Computed properties of MgY2Ag (Ima2)

This crystal was modelled from MgY2Ag (P4/mmm) by relaxing it anew from a structure of space group P4mm, then rearranging the Mg and Ag atoms into a pattern of space group Ima2.

We optimised the atoms and lattice with plane-wave r2SCAN in VASP, keeping the symmetry. For comparison we relaxed it with PBEsol (VASP) and the machine-learned potential PET-OMAD-S.

Computing times, on virtual CPUs of a shared AMD EPYC server
Method | k-points | One run
r2SCAN (VASP) | 5×5×5 | not given
r2SCAN (GPAW) | 5×5×5 | 71 min on 8 CPUs
PBEsol (VASP) | 5×5×5 | not given
PET-OMAD-S | n/a | under 1 s on 1 CPU
One run is the wall time to compute the 16-atom cell from scratch, at fixed geometry with those k-points, plus any analysis of its bands, orbitals and charges, which differs between methods.

The density of states is a broadened average over interpolated bands, and can be 20% or more from the value at the Fermi level itself.

{"space_group": "Ima2 (No. 46)", "abc_angstrom": [7.373, 7.836, 14.333], "angles": [90, 90, 90], "sites": [["Mg", "4a", 0, 0, 0.7274], ["Ag", "4a", 0, 0, 0.2108], ["Y", "4a", 0, 0, 0.9834], ["Y", "4a", 0, 0, 0.5027], ["Y", "4b", 0.75, 0.2317, 0.3462], ["Y", "4b", 0.25, 0.2159, 0.3294], ["Mg", "4b", 0.75, 0.2269, 0.1201], ["Ag", "4b", 0.25, 0.2407, 0.1093]]}

Property | Method and value
Formation energy (eV/atom) | r2SCAN gives −0.105, PBEsol gives −0.112, PET-OMAD-S gives −0.127
Volume per atom (Å³) | r2SCAN gives 25.88, PBEsol gives 24.70, PET-OMAD-S gives 24.60
Bulk modulus (GPa) | PET-OMAD-S gives 50
Density of states within 0.4 eV of E_F (states/eV per atom) | r2SCAN gives 0.87, PBEsol gives 0.93

It has no band gap in r2SCAN, and the states at the Fermi level are mainly Y d.

At 0 K, PET-OMAD-S finds no imaginary vibration in a supercell of 64 atoms. In r2SCAN another ordering, of space group P4mm, lies 13 meV/atom lower.